Orthorhombic Rb2SrCaAsP from first principles

This crystal was derived from Rb2SrCaAs2 (P-4m2) by making a 1 + 1 superlattice of As and P (100) planes.

We optimised the atoms and lattice with plane-wave r2SCAN in VASP, keeping the symmetry. For comparison we relaxed it with the hybrid HSE06 (VASP) and PBEsol (VASP).

Computing times, on virtual CPUs of a shared Intel Xeon server
Method | k-points | One run
r2SCAN (VASP) | 5×5×4 | not given
r2SCAN (GPAW) | 5×5×4 | 2.5 min on 2 CPUs
PBEsol (VASP) | 5×5×4 | not given
SCAN (VASP) | 5×5×4 | not given
DD-r2SCANH (VASP) | 3×3×2 | not given
HSE06 (VASP) | 3×3×2 | not given
One run is the wall time to compute the 6-atom cell from scratch, at fixed geometry with those k-points, plus any analysis of its bands, orbitals and charges, which differs between methods. One run of DD-r2SCANH (VASP) leaves out the run for its permittivity. Semilocal runs correct the energies, forces and stresses of HSE06 (VASP) for a coarse k-mesh, and a single run's time leaves them out.

The formation energy's elemental references include orthorhombic P. The HSE06 k-mesh is coarse, which can put its gap about 0.05 eV off.

The crystal is orthorhombic (Pmm2). Its primitive cell in POSCAR format:
Rb2SrCaAsP
1.0
-5.2611 0 0
0 0 -5.2472
0 -7.8907 0
Ca P As Rb Sr
1 1 1 2 1
Direct
0.5 0.5 0.9958
0.5 0 0.8163
0 0.5 0.1896
0.5 0 0.3799
0 0.5 0.623
0 0 0.9953

Band gap (eV): r2SCAN gives 1.62, HSE06 gives 1.81, PBEsol gives 1.15
Formation energy (eV/atom): r2SCAN gives −0.951, HSE06 gives −0.848, PBEsol gives −0.768
Volume per atom (Å³): r2SCAN gives 36.31, HSE06 gives 36.38, PBEsol gives 35.15
Bulk modulus (GPa): r2SCAN gives 22, PBEsol gives 22
Harmonic-mean electron mass (m_e): r2SCAN gives 0.268, HSE06 gives 0.247, PBEsol gives 0.236
Harmonic-mean hole mass (m_e): r2SCAN gives 1.05, HSE06 gives 1.01, PBEsol gives 0.90

In r2SCAN the gap is indirect; the valence edge is mainly As p; the conduction edge is mainly As s, P s and Rb s. The hybrid DD-r2SCANH in the program VASP disagrees on the band gap, giving 2.36 eV.

At 0 K, PBEsol finds no imaginary vibration at the zone centre, though the machine-learned potential PET-OMat-S finds a vibration that is very soft or unstable.